Relaxed structures from a DFT study of interstitial W in GaN (P63mc)

They can include metastable forms and reference structures, such as a clean host or a free molecule. Learned potentials proposed many of the starting structures, and made any amorphous part.

A periodic cell (Ga36N36W, charge +5, net moment 1 μB), relaxed in HSE06:
73
Lattice="9.5516 0 0 4.7758 8.2719 0 0 0 10.3689" pbc="T T T"
Ga 3.188 1.863 0.04
Ga 6.32 1.884 0.013
Ga 4.772 4.605 0.038
Ga 7.934 4.634 0.002
W 5.178 8.06 1.006
N 9.609 1.676 1.88
N 7.98 4.585 1.947
N 11.178 4.589 1.941
N 9.58 7.362 1.947
N 12.913 7.414 1.87
N 6.381 1.845 1.952
N 3.226 1.852 1.979
N 4.798 4.573 1.978
N 6.386 7.362 2.1
Ga 4.811 0.93 2.62
Ga 3.211 3.675 2.623
Ga 6.39 3.662 2.62
Ga 9.583 3.71 2.58
Ga 11.136 6.409 2.583
Ga 7.892 0.974 2.686
Ga 8.086 6.373 2.656
Ga 1.747 1.134 2.849
Ga 4.677 6.215 2.846
N 4.794 0.941 4.55
N 9.585 3.658 4.5
N 11.194 6.444 4.502
N 7.971 0.933 4.582
N 3.212 3.68 4.559
N 6.375 3.679 4.551
N 7.989 6.435 4.577
N 1.616 0.93 4.695
N 4.795 6.434 4.691
Ga 7.975 4.561 5.145
Ga 9.605 7.385 5.145
Ga 6.365 1.858 5.218
Ga 9.535 1.868 5.221
Ga 11.174 4.598 5.164
Ga 6.419 7.341 5.227
Ga 12.72 7.383 5.221
Ga 3.254 1.873 5.253
Ga 4.798 4.545 5.253
N 7.961 4.548 7.076
N 11.158 4.601 7.109
N 9.601 7.393 7.076
N 3.196 1.86 7.193
N 6.352 1.859 7.163
N 9.524 1.867 7.17
N 4.775 4.59 7.192
N 12.71 7.384 7.17
N 6.392 7.35 7.302
Ga 8.149 6.335 7.612
Ga 1.578 1.028 7.663
Ga 9.565 3.723 7.722
Ga 4.686 6.409 7.664
Ga 11.123 6.423 7.722
Ga 4.784 0.927 7.797
Ga 7.926 0.953 7.761
Ga 3.176 3.694 7.81
Ga 6.377 3.683 7.797
Ga 6.529 7.275 9.359
N 8.085 6.377 9.6
N 4.746 0.934 9.75
N 6.358 3.722 9.749
N 9.546 3.798 9.681
N 11.058 6.411 9.681
N 7.949 0.948 9.752
N 3.183 3.694 9.76
N 1.493 0.878 9.857
N 4.778 6.565 9.856
Ga 9.452 2.059 10.193
Ga 12.515 7.362 10.195
Ga 11.157 4.609 10.368
Ga 9.522 7.383 10.367

A periodic cell (Ga36N36W, charge +4), relaxed in HSE06:
73
Lattice="9.5516 0 0 4.7758 8.2719 0 0 0 10.3689" pbc="T T T"
Ga 3.205 1.81 0.032
Ga 6.359 1.811 0.031
Ga 4.781 4.539 0.012
W 9.557 0.507 0.982
N 7.955 4.604 1.947
N 11.154 4.602 1.948
N 6.27 7.448 1.888
N 9.555 7.369 1.938
N 12.843 7.446 1.879
N 3.21 1.855 1.976
N 6.347 1.856 1.975
N 4.779 4.594 1.952
N 9.557 1.843 2.149
Ga 4.779 0.928 2.616
Ga 3.202 3.689 2.614
Ga 6.355 3.69 2.614
Ga 7.981 6.441 2.571
Ga 11.125 6.439 2.573
Ga 9.553 3.796 2.662
Ga 4.78 6.363 2.664
Ga 1.831 0.919 2.822
Ga 7.726 0.918 2.821
N 3.202 3.673 4.548
N 6.362 3.673 4.548
N 7.95 6.459 4.499
N 11.166 6.459 4.5
N 4.783 0.928 4.554
N 9.557 3.692 4.585
N 4.782 6.43 4.575
N 1.607 0.925 4.679
N 7.956 0.925 4.677
Ga 7.928 4.617 5.147
Ga 11.187 4.617 5.147
Ga 3.234 1.868 5.244
Ga 6.33 1.869 5.245
Ga 9.557 1.87 5.232
Ga 4.781 4.583 5.213
Ga 6.373 7.319 5.218
Ga 12.743 7.319 5.218
Ga 9.558 7.363 5.162
N 7.913 4.604 7.079
N 11.192 4.602 7.078
N 9.554 7.345 7.108
N 3.202 1.827 7.18
N 6.351 1.829 7.181
N 4.777 4.569 7.162
N 6.37 7.308 7.163
N 12.738 7.309 7.163
N 9.553 1.846 7.3
Ga 9.552 3.849 7.614
Ga 1.672 0.846 7.699
Ga 7.883 0.848 7.702
Ga 7.99 6.408 7.727
Ga 11.118 6.407 7.727
Ga 4.778 0.892 7.803
Ga 3.188 3.667 7.793
Ga 6.365 3.668 7.794
Ga 4.778 6.391 7.771
Ga 9.559 1.992 9.431
N 9.557 3.803 9.591
N 3.179 3.635 9.747
N 6.386 3.636 9.748
N 8.047 6.348 9.68
N 11.072 6.349 9.681
N 1.575 0.829 9.8
N 7.989 0.83 9.799
N 4.782 0.892 9.752
N 4.783 6.423 9.758
Ga 6.51 7.168 10.229
Ga 12.607 7.17 10.228
Ga 7.968 4.542 10.368
Ga 11.147 4.542 10.366
Ga 9.559 7.339 10.361

A periodic cell (Ga36N36W, charge +3, net moment 3 μB), relaxed in HSE06:
73
Lattice="9.5516 0 0 4.7758 8.2719 0 0 0 10.3689" pbc="T T T"
Ga 3.199 1.843 0.042
Ga 6.363 1.842 0.041
Ga 7.97 4.547 0.021
Ga 11.142 4.547 0.019
Ga 4.781 4.572 0.025
Ga 9.557 7.358 0.008
W 9.552 0.226 0.832
N 6.335 7.412 1.931
N 9.555 7.364 1.945
N 12.777 7.412 1.923
N 3.197 1.849 1.983
N 6.363 1.85 1.982
N 4.779 4.594 1.961
N 7.962 4.599 1.957
N 11.148 4.598 1.956
N 9.56 1.778 2.171
Ga 4.78 0.928 2.614
Ga 3.194 3.684 2.612
Ga 6.364 3.684 2.613
Ga 9.556 3.67 2.603
Ga 7.98 6.436 2.592
Ga 11.129 6.436 2.59
Ga 4.78 6.36 2.67
Ga 1.698 0.992 2.788
Ga 7.864 0.994 2.786
N 7.96 6.448 4.523
N 11.157 6.447 4.521
N 4.784 0.929 4.554
N 3.205 3.677 4.551
N 6.361 3.677 4.552
N 9.558 3.675 4.569
N 4.783 6.434 4.579
N 1.615 0.923 4.691
N 7.951 0.924 4.688
Ga 7.946 4.603 5.138
Ga 11.17 4.603 5.138
Ga 3.23 1.862 5.231
Ga 6.336 1.863 5.231
Ga 9.559 1.858 5.229
Ga 4.782 4.588 5.216
Ga 6.382 7.329 5.207
Ga 12.735 7.329 5.206
Ga 9.558 7.367 5.16
N 7.921 4.601 7.08
N 11.184 4.599 7.079
N 9.553 7.361 7.109
N 3.208 1.842 7.175
N 6.347 1.843 7.175
N 4.777 4.59 7.171
N 6.374 7.313 7.162
N 12.733 7.312 7.16
N 9.553 1.845 7.313
Ga 9.552 3.829 7.626
Ga 1.676 0.858 7.703
Ga 7.88 0.858 7.702
Ga 7.994 6.41 7.71
Ga 11.112 6.409 7.708
Ga 4.778 0.908 7.806
Ga 3.188 3.678 7.793
Ga 6.366 3.678 7.793
Ga 4.778 6.416 7.777
Ga 9.556 1.998 9.491
N 9.555 3.804 9.611
N 3.185 3.671 9.747
N 6.378 3.67 9.748
N 8.073 6.346 9.665
N 11.039 6.346 9.663
N 1.603 0.87 9.755
N 4.782 0.912 9.758
N 7.958 0.865 9.751
N 4.78 6.476 9.782
Ga 6.574 7.176 10.236
Ga 12.54 7.171 10.229

A periodic cell (Ga36N36W, charge +2, net moment 2 μB), relaxed in HSE06:
73
Lattice="9.5516 0 0 4.7758 8.2719 0 0 0 10.3689" pbc="T T T"
Ga 6.321 1.877 0.013
Ga 9.516 1.864 0.026
Ga 7.904 4.62 0.013
N 11.099 4.436 1.742
N 12.858 7.47 1.742
N 3.165 1.804 1.944
N 4.74 4.611 1.95
W 11.181 6.418 1.882
N 6.388 7.382 1.94
N 9.475 7.389 1.857
N 6.332 1.849 1.966
N 9.522 1.857 1.973
N 7.925 4.612 1.967
Ga 3.161 3.615 2.495
Ga 4.819 6.477 2.491
Ga 1.557 0.938 2.584
Ga 4.755 0.933 2.602
Ga 7.932 0.953 2.587
Ga 6.333 3.691 2.586
Ga 9.509 3.685 2.587
Ga 7.937 6.436 2.599
Ga 12.254 5.798 3.921
N 4.729 0.942 4.545
N 1.536 0.953 4.53
N 7.903 0.966 4.547
N 6.316 3.708 4.533
N 9.489 3.709 4.547
N 3.08 3.799 4.532
N 4.618 6.463 4.526
N 7.916 6.466 4.54
Ga 3.13 1.849 5.17
Ga 6.308 1.882 5.186
Ga 9.5 1.872 5.171
Ga 4.78 4.594 5.232
Ga 7.895 4.628 5.184
Ga 6.331 7.397 5.168
N 11.145 6.437 5.301
Ga 9.48 7.395 5.254
Ga 10.947 4.467 5.484
Ga 12.749 7.596 5.484
N 3.129 1.867 7.102
N 6.313 1.874 7.126
N 9.503 1.864 7.109
N 4.727 4.619 7.142
N 7.896 4.618 7.123
N 6.312 7.381 7.1
N 9.444 7.409 7.21
N 11.074 4.532 7.354
N 12.752 7.442 7.353
Ga 11.081 6.468 7.668
Ga 1.536 0.948 7.76
Ga 4.72 0.97 7.769
Ga 7.912 1.038 7.825
Ga 3.179 3.658 7.803
Ga 6.32 3.7 7.791
Ga 9.424 3.655 7.824
Ga 4.786 6.441 7.8
Ga 7.883 6.449 7.767
N 1.547 0.948 9.718
N 4.74 0.976 9.709
N 7.918 1.02 9.731
N 3.193 3.665 9.724
N 6.329 3.7 9.735
N 9.449 3.67 9.731
N 4.793 6.433 9.721
N 7.895 6.438 9.707
N 11.104 6.464 9.749
Ga 12.777 7.438 10.148
Ga 11.093 4.526 10.151
Ga 9.45 7.413 10.218
Ga 3.146 1.841 10.358
Ga 4.751 4.611 10.359
Ga 6.349 7.387 10.353

A periodic cell (Ga36N36W, charge +1, net moment 1 μB), relaxed in HSE06:
73
Lattice="9.5516 0 0 4.7758 8.2719 0 0 0 10.3689" pbc="T T T"
Ga 3.141 1.852 0.001
Ga 6.316 1.873 0.014
Ga 9.508 1.866 0.039
Ga 7.901 4.621 0.014
N 11.092 4.415 1.741
N 12.896 7.482 1.723
N 9.47 7.386 1.793
W 11.241 6.414 1.883
N 6.387 7.375 1.947
N 3.168 1.811 1.954
N 6.331 1.846 1.966
N 9.514 1.855 1.985
N 4.742 4.607 1.953
N 7.921 4.61 1.968
Ga 3.147 3.634 2.515
Ga 4.81 6.471 2.509
Ga 1.557 0.937 2.582
Ga 4.76 0.894 2.584
Ga 7.923 0.933 2.597
Ga 6.332 3.686 2.585
Ga 9.515 3.693 2.589
Ga 7.966 6.447 2.579
Ga 12.167 5.878 3.939
N 4.739 0.931 4.534
N 1.542 0.952 4.533
N 6.311 3.71 4.536
N 3.083 3.779 4.542
N 4.639 6.476 4.538
N 7.931 6.463 4.528
N 7.913 0.976 4.56
N 9.49 3.706 4.554
Ga 3.142 1.843 5.166
Ga 6.309 1.881 5.183
Ga 9.508 1.875 5.178
Ga 4.763 4.603 5.221
Ga 7.898 4.628 5.181
Ga 6.346 7.394 5.164
Ga 9.502 7.384 5.238
N 11.165 6.422 5.422
Ga 10.969 4.433 5.486
Ga 12.786 7.607 5.495
N 3.13 1.864 7.102
N 6.313 1.874 7.125
N 9.506 1.863 7.117
N 4.724 4.619 7.138
N 7.895 4.616 7.122
N 6.315 7.383 7.097
N 9.422 7.42 7.192
N 11.072 4.502 7.353
N 12.776 7.456 7.358
Ga 11.077 6.465 7.619
Ga 1.539 0.947 7.767
Ga 4.717 0.967 7.767
Ga 7.914 1.039 7.834
Ga 3.176 3.654 7.811
Ga 6.316 3.701 7.79
Ga 9.425 3.654 7.834
Ga 4.791 6.441 7.802
Ga 7.882 6.45 7.764
N 11.069 6.482 9.646
N 1.543 0.949 9.725
N 4.73 0.99 9.701
N 7.913 1.014 9.737
N 3.184 3.674 9.728
N 6.323 3.7 9.735
N 9.447 3.675 9.738
N 4.787 6.43 9.717
N 7.874 6.435 9.697
Ga 12.741 7.409 10.139
Ga 11.092 4.573 10.168
Ga 9.443 7.412 10.205
Ga 4.743 4.614 10.366
Ga 6.336 7.385 10.362

A periodic cell (Ga36N36W), relaxed in HSE06:
73
Lattice="9.5516 0 0 4.7758 8.2719 0 0 0 10.3689" pbc="T T T"
Ga 3.164 1.857 0.043
Ga 6.344 1.868 0.018
Ga 9.525 1.859 0.038
Ga 4.764 4.605 0.019
Ga 7.922 4.604 0.019
Ga 6.346 7.365 0.037
N 11.113 4.416 1.662
N 9.352 7.461 1.665
N 12.879 7.462 1.666
W 11.117 6.448 1.76
N 6.339 1.839 1.969
N 3.167 1.858 1.988
N 9.515 1.858 1.981
N 4.739 4.612 1.97
N 7.936 4.61 1.972
N 6.342 7.355 1.98
Ga 1.565 0.933 2.581
Ga 4.752 0.887 2.584
Ga 7.928 0.889 2.58
Ga 3.118 3.716 2.583
Ga 6.338 3.687 2.588
Ga 9.558 3.716 2.579
Ga 4.711 6.464 2.58
Ga 7.971 6.463 2.579
Ga 11.12 6.449 3.875
N 1.569 0.936 4.533
N 6.343 3.692 4.535
N 4.746 0.907 4.559
N 7.942 0.908 4.554
N 3.131 3.703 4.558
N 9.557 3.704 4.554
N 4.731 6.468 4.554
N 7.959 6.469 4.553
Ga 6.343 1.849 5.164
Ga 3.155 1.852 5.158
Ga 9.533 1.853 5.156
Ga 4.747 4.614 5.164
Ga 7.94 4.615 5.161
Ga 6.345 7.375 5.155
Ga 11.121 4.448 5.432
Ga 9.387 7.453 5.43
Ga 12.854 7.452 5.429
N 11.122 6.449 5.634
N 3.147 1.846 7.103
N 9.535 1.845 7.099
N 6.34 1.86 7.109
N 4.756 4.603 7.109
N 7.921 4.602 7.105
N 6.34 7.378 7.099
N 9.415 7.426 7.348
N 12.816 7.428 7.345
N 11.114 4.484 7.351
Ga 11.116 6.447 7.679
Ga 1.565 0.933 7.777
Ga 4.736 1.009 7.792
Ga 7.944 1.011 7.791
Ga 3.218 3.641 7.794
Ga 9.46 3.64 7.791
Ga 6.339 3.689 7.774
Ga 4.823 6.418 7.791
Ga 7.857 6.416 7.791
N 1.57 0.936 9.742
N 4.753 1.018 9.702
N 7.936 1.021 9.7
N 3.232 3.654 9.704
N 6.343 3.692 9.73
N 9.454 3.655 9.7
N 4.826 6.406 9.7
N 7.866 6.405 9.7
N 11.124 6.455 9.728
Ga 11.118 4.493 10.126
Ga 9.422 7.429 10.128
Ga 12.821 7.432 10.127

A periodic cell (Ga36N36W, charge +6), relaxed in HSE06:
73
Lattice="9.5516 0 0 4.7758 8.2719 0 0 0 10.3689" pbc="T T T"
Ga 6.357 1.858 0.019
Ga 4.788 4.577 0.021
Ga 7.954 4.592 0.005
Ga 3.202 1.848 0.061
W 0.246 0.13 1.127
N 12.933 7.463 1.848
N 11.174 4.59 1.943
N 9.567 7.376 1.943
N 9.652 1.716 2.031
N 3.234 1.864 1.998
N 6.384 1.858 1.959
N 4.804 4.593 1.96
N 7.976 4.601 1.951
N 6.32 7.492 2.038
Ga 4.814 0.935 2.621
Ga 3.219 3.696 2.621
Ga 6.386 3.683 2.618
Ga 9.575 3.75 2.613
Ga 8.041 6.409 2.616
Ga 11.089 6.398 2.585
Ga 7.795 0.971 2.783
Ga 4.739 6.256 2.787
Ga 1.86 1.072 2.956
N 6.375 3.679 4.547
N 9.578 3.672 4.539
N 7.971 6.456 4.542
N 11.184 6.455 4.491
N 4.799 0.94 4.551
N 7.976 0.933 4.644
N 3.215 3.683 4.552
N 4.797 6.436 4.648
N 1.619 0.933 4.788
Ga 7.958 4.592 5.134
Ga 6.348 1.874 5.237
Ga 9.535 1.891 5.249
Ga 4.799 4.556 5.238
Ga 11.189 4.61 5.152
Ga 6.407 7.31 5.248
Ga 12.727 7.347 5.213
Ga 9.589 7.383 5.151
Ga 3.289 1.897 5.27
N 7.94 4.58 7.063
N 11.189 4.608 7.087
N 9.588 7.382 7.086
N 3.22 1.857 7.201
N 6.35 1.851 7.174
N 4.781 4.57 7.176
N 12.717 7.34 7.151
N 9.534 1.865 7.307
N 6.384 7.321 7.31
Ga 1.638 0.946 7.533
Ga 7.87 0.875 7.707
Ga 9.568 3.836 7.66
Ga 4.693 6.375 7.706
Ga 8.111 6.362 7.658
Ga 11.115 6.415 7.724
Ga 4.789 0.912 7.818
Ga 3.186 3.688 7.818
Ga 6.381 3.681 7.801
Ga 9.499 1.994 9.535
Ga 6.479 7.229 9.519
N 9.554 3.802 9.638
N 8.07 6.37 9.637
N 6.38 3.683 9.749
N 11.064 6.386 9.686
N 4.762 0.923 9.765
N 7.991 0.88 9.785
N 3.181 3.661 9.765
N 4.76 6.486 9.792
N 1.455 0.837 9.947
Ga 12.581 7.266 10.148
Ga 11.152 4.574 10.367
Ga 9.537 7.369 10.366

A periodic cell (Ga36N36W, charge +4, net moment 2 μB), relaxed in HSE06:
73
Lattice="9.5516 0 0 4.7758 8.2719 0 0 0 10.3689" pbc="T T T"
Ga 3.18 1.822 0.049
Ga 6.343 1.842 0.033
Ga 4.767 4.548 0.018
Ga 7.964 4.548 0.012
Ga 11.138 4.543 0.008
Ga 9.554 7.351 0.004
W 9.54 0.343 0.913
N 6.332 7.435 1.937
N 9.571 7.368 1.943
N 12.854 7.441 1.858
N 3.213 1.85 1.985
N 6.367 1.857 1.976
N 4.782 4.594 1.954
N 7.962 4.604 1.953
N 11.154 4.593 1.951
N 9.629 1.783 2.151
Ga 4.789 0.928 2.619
Ga 3.204 3.684 2.616
Ga 6.365 3.692 2.614
Ga 9.553 3.719 2.624
Ga 8 6.439 2.598
Ga 11.131 6.427 2.575
Ga 4.811 6.351 2.675
Ga 1.774 0.969 2.835
Ga 7.808 0.981 2.803
N 6.365 3.677 4.549
N 7.967 6.451 4.522
N 11.173 6.456 4.501
N 4.788 0.93 4.557
N 3.208 3.671 4.551
N 9.56 3.68 4.571
N 4.791 6.431 4.578
N 1.62 0.921 4.713
N 7.965 0.927 4.675
Ga 7.942 4.609 5.143
Ga 11.182 4.609 5.134
Ga 6.334 1.869 5.233
Ga 9.568 1.867 5.231
Ga 4.784 4.582 5.216
Ga 6.388 7.32 5.218
Ga 12.747 7.322 5.207
Ga 9.566 7.367 5.162
Ga 3.239 1.865 5.25
N 7.912 4.607 7.08
N 11.187 4.602 7.071
N 9.551 7.355 7.11
N 3.194 1.832 7.193
N 6.34 1.839 7.174
N 4.772 4.577 7.167
N 6.37 7.308 7.168
N 12.735 7.308 7.159
N 9.543 1.849 7.311
Ga 9.55 3.858 7.615
Ga 1.661 0.846 7.694
Ga 7.865 0.85 7.677
Ga 7.989 6.412 7.724
Ga 11.109 6.407 7.708
Ga 4.771 0.9 7.807
Ga 3.183 3.672 7.794
Ga 6.363 3.676 7.792
Ga 4.781 6.398 7.768
Ga 9.512 2.007 9.408
N 9.547 3.807 9.603
N 3.167 3.642 9.748
N 6.373 3.664 9.746
N 11.049 6.349 9.668
N 8.052 6.356 9.678
N 1.5 0.835 9.818
N 4.762 0.905 9.759
N 7.96 0.871 9.773
N 4.776 6.447 9.77
Ga 12.576 7.183 10.161
Ga 6.529 7.137 10.274

A periodic cell (Ga36N36W, charge +2), relaxed in HSE06:
73
Lattice="9.5516 0 0 4.7758 8.2719 0 0 0 10.3689" pbc="T T T"
Ga 6.311 1.879 0.014
Ga 9.512 1.865 0.038
Ga 7.895 4.627 0.014
N 11.096 4.45 1.789
W 11.34 6.346 1.797
N 9.551 7.341 1.803
N 12.856 7.474 1.794
N 3.176 1.791 1.947
N 4.736 4.612 1.95
N 6.405 7.38 1.944
N 6.328 1.853 1.967
N 9.52 1.861 1.986
N 7.92 4.615 1.968
Ga 3.181 3.597 2.513
Ga 4.851 6.465 2.513
Ga 1.56 0.936 2.588
Ga 4.771 0.876 2.579
Ga 7.921 0.979 2.606
Ga 6.331 3.692 2.588
Ga 9.489 3.69 2.601
Ga 7.993 6.451 2.577
Ga 12.218 5.823 3.93
N 4.733 0.933 4.53
N 1.537 0.953 4.535
N 6.309 3.711 4.536
N 3.076 3.797 4.528
N 4.62 6.468 4.526
N 7.926 6.466 4.527
N 7.905 0.974 4.559
N 9.483 3.705 4.557
Ga 3.137 1.843 5.166
Ga 6.302 1.883 5.187
Ga 9.503 1.872 5.184
Ga 4.771 4.598 5.232
Ga 7.891 4.633 5.184
Ga 6.34 7.394 5.166
Ga 9.486 7.392 5.246
N 11.156 6.429 5.346
Ga 10.949 4.446 5.492
Ga 12.766 7.606 5.495
N 3.126 1.867 7.098
N 6.31 1.876 7.128
N 9.5 1.865 7.122
N 4.722 4.621 7.144
N 7.892 4.619 7.124
N 6.309 7.383 7.097
N 9.426 7.417 7.194
N 11.067 4.522 7.359
N 12.756 7.45 7.362
Ga 11.066 6.473 7.628
Ga 1.536 0.948 7.764
Ga 4.715 0.971 7.768
Ga 7.908 1.043 7.834
Ga 3.174 3.655 7.802
Ga 6.315 3.702 7.792
Ga 9.417 3.656 7.833
Ga 4.787 6.444 7.799
Ga 7.878 6.452 7.766
N 1.54 0.951 9.722
N 4.729 0.993 9.703
N 7.914 1.012 9.747
N 3.177 3.674 9.729
N 6.321 3.704 9.737
N 9.449 3.675 9.746
N 4.777 6.439 9.726
N 7.87 6.438 9.7
N 11.052 6.49 9.686
Ga 11.092 4.561 10.122
Ga 12.742 7.415 10.104
Ga 9.421 7.426 10.222
Ga 3.138 1.847 10.362
Ga 4.74 4.616 10.361
Ga 6.338 7.39 10.358

A periodic cell (Ga36N36W, charge +1, net moment 3 μB), relaxed in HSE06:
73
Lattice="9.5516 0 0 4.7758 8.2719 0 0 0 10.3689" pbc="T T T"
Ga 3.148 1.844 0
Ga 6.32 1.876 0.012
Ga 9.513 1.864 0.032
Ga 7.906 4.622 0.011
N 11.053 4.417 1.755
N 9.398 7.447 1.807
N 12.847 7.507 1.775
N 4.758 4.61 1.934
W 11.118 6.43 1.947
N 6.368 7.387 1.947
N 3.153 1.838 1.951
N 6.323 1.861 1.964
N 9.514 1.86 1.976
N 7.915 4.618 1.965
Ga 3.139 3.67 2.486
Ga 4.778 6.48 2.473
Ga 1.555 0.946 2.583
Ga 4.74 0.943 2.588
Ga 7.924 0.96 2.584
Ga 6.329 3.698 2.583
Ga 9.493 3.682 2.587
Ga 7.926 6.452 2.589
Ga 12.279 5.79 3.906
N 1.542 0.948 4.535
N 4.739 0.931 4.539
N 6.319 3.707 4.537
N 4.652 6.47 4.541
N 7.93 6.462 4.538
N 7.909 0.969 4.551
N 9.49 3.701 4.552
N 3.097 3.753 4.555
Ga 3.141 1.838 5.174
Ga 6.312 1.877 5.182
Ga 9.506 1.868 5.175
Ga 4.778 4.593 5.234
Ga 7.901 4.627 5.182
Ga 6.342 7.391 5.17
Ga 9.508 7.38 5.235
N 11.175 6.418 5.312
Ga 10.974 4.442 5.466
Ga 12.777 7.589 5.47
N 3.135 1.855 7.113
N 6.32 1.871 7.124
N 9.506 1.858 7.117
N 7.901 4.614 7.122
N 6.32 7.377 7.108
N 4.729 4.619 7.15
N 9.452 7.403 7.192
N 11.078 4.512 7.334
N 12.767 7.444 7.335
Ga 11.096 6.455 7.643
Ga 1.541 0.943 7.768
Ga 4.727 0.961 7.764
Ga 7.916 1.025 7.832
Ga 3.176 3.651 7.809
Ga 6.324 3.697 7.788
Ga 9.434 3.654 7.826
Ga 4.786 6.446 7.812
Ga 7.894 6.448 7.764
N 1.548 0.949 9.724
N 4.741 0.983 9.699
N 7.916 1.009 9.737
N 3.186 3.669 9.729
N 6.331 3.701 9.728
N 9.453 3.673 9.731
N 4.784 6.442 9.732
N 7.894 6.438 9.7
N 11.104 6.459 9.678
Ga 11.094 4.553 10.183
Ga 9.466 7.41 10.211
Ga 12.746 7.419 10.202
Ga 4.75 4.614 10.357
Ga 6.35 7.387 10.363

A periodic cell (Ga36N36W, charge +3, net moment 1 μB), relaxed in HSE06:
73
Lattice="9.5516 0 0 4.7758 8.2719 0 0 0 10.3689" pbc="T T T"
Ga 3.186 1.809 0.044
Ga 6.336 1.822 0.029
Ga 11.139 4.54 0.005
Ga 4.77 4.563 0.015
Ga 7.96 4.552 0.01
W 9.535 0.441 0.869
N 6.359 7.421 1.944
N 9.571 7.363 1.941
N 12.827 7.437 1.864
N 3.216 1.85 1.987
N 6.363 1.859 1.977
N 4.783 4.606 1.953
N 7.97 4.595 1.955
N 11.152 4.591 1.951
N 9.637 1.779 2.203
Ga 4.79 0.924 2.614
Ga 3.207 3.686 2.61
Ga 6.363 3.695 2.608
Ga 9.557 3.708 2.634
Ga 4.804 6.392 2.641
Ga 7.996 6.438 2.594
Ga 11.143 6.437 2.565
Ga 1.774 0.943 2.823
Ga 7.813 0.96 2.784
N 3.211 3.673 4.548
N 6.365 3.678 4.546
N 7.97 6.447 4.525
N 11.172 6.454 4.497
N 4.79 0.924 4.554
N 9.562 3.679 4.583
N 4.792 6.438 4.562
N 1.628 0.919 4.71
N 7.962 0.926 4.665
Ga 7.943 4.608 5.147
Ga 11.184 4.61 5.135
Ga 3.239 1.863 5.247
Ga 6.338 1.866 5.229
Ga 9.569 1.857 5.236
Ga 4.785 4.594 5.208
Ga 6.388 7.321 5.221
Ga 12.749 7.324 5.203
Ga 9.568 7.361 5.165
N 7.911 4.605 7.081
N 11.189 4.599 7.07
N 9.551 7.349 7.114
N 12.732 7.308 7.148
N 3.199 1.833 7.184
N 6.337 1.838 7.164
N 4.773 4.585 7.164
N 6.369 7.315 7.166
N 9.54 1.845 7.315
Ga 9.55 3.836 7.61
Ga 1.66 0.857 7.732
Ga 7.865 0.851 7.704
Ga 7.981 6.412 7.734
Ga 11.115 6.404 7.718
Ga 4.771 0.898 7.805
Ga 3.187 3.67 7.793
Ga 6.36 3.672 7.79
Ga 4.779 6.41 7.779
Ga 9.498 2.023 9.498
N 9.545 3.833 9.578
N 7.878 0.822 9.729
N 3.174 3.641 9.749
N 6.371 3.655 9.747
N 8.039 6.35 9.683
N 11.048 6.335 9.67
N 1.59 0.815 9.774
N 4.761 0.896 9.755
N 4.771 6.46 9.77
Ga 12.562 7.188 10.208
Ga 6.532 7.171 10.302
Ga 9.55 7.34 10.366

A periodic cell (Ga36N36W, charge +5, net moment 1 μB), relaxed in DD-RSH-CAM:
73
Lattice="9.5516 0 0 4.7758 8.2719 0 0 0 10.3689" pbc="T T T"
Ga 3.188 1.862 0.041
Ga 6.321 1.883 0.012
Ga 4.774 4.605 0.039
Ga 7.935 4.634 -0.001
W 5.178 8.059 1.007
N 9.61 1.673 1.878
N 7.979 4.586 1.947
N 11.178 4.589 1.942
N 9.579 7.363 1.947
N 12.916 7.415 1.867
N 6.381 1.845 1.952
N 3.225 1.851 1.981
N 4.798 4.574 1.98
N 6.38 7.365 2.102
Ga 4.811 0.931 2.619
Ga 3.211 3.675 2.621
Ga 6.389 3.662 2.619
Ga 9.583 3.71 2.579
Ga 11.136 6.41 2.581
Ga 7.894 0.973 2.683
Ga 8.086 6.373 2.656
Ga 1.746 1.135 2.853
Ga 4.676 6.215 2.85
N 9.585 3.658 4.5
N 11.194 6.445 4.502
N 4.793 0.942 4.55
N 7.971 0.933 4.582
N 3.212 3.68 4.559
N 6.375 3.679 4.551
N 7.987 6.436 4.577
N 1.616 0.932 4.701
N 4.794 6.434 4.697
Ga 7.975 4.561 5.144
Ga 9.604 7.386 5.144
Ga 6.365 1.858 5.217
Ga 9.534 1.868 5.222
Ga 11.174 4.598 5.163
Ga 6.418 7.341 5.23
Ga 12.719 7.384 5.222
Ga 3.254 1.873 5.254
Ga 4.798 4.544 5.253
N 7.961 4.548 7.075
N 11.158 4.601 7.109
N 9.601 7.392 7.075
N 3.196 1.86 7.194
N 6.352 1.859 7.163
N 9.523 1.867 7.171
N 4.775 4.59 7.194
N 12.709 7.385 7.171
N 6.393 7.349 7.308
Ga 8.149 6.336 7.611
Ga 1.577 1.028 7.662
Ga 9.564 3.723 7.722
Ga 4.685 6.41 7.663
Ga 11.122 6.423 7.722
Ga 4.784 0.927 7.796
Ga 7.926 0.953 7.761
Ga 3.176 3.694 7.81
Ga 6.377 3.683 7.796
Ga 6.53 7.275 9.356
N 8.086 6.377 9.597
N 9.546 3.797 9.68
N 11.059 6.41 9.681
N 4.747 0.933 9.75
N 7.951 0.947 9.753
N 3.184 3.694 9.761
N 6.359 3.722 9.75
N 1.493 0.874 9.857
N 4.782 6.568 9.856
Ga 9.454 2.057 10.19
Ga 12.517 7.36 10.191
Ga 11.156 4.609 10.366
Ga 9.522 7.381 10.365
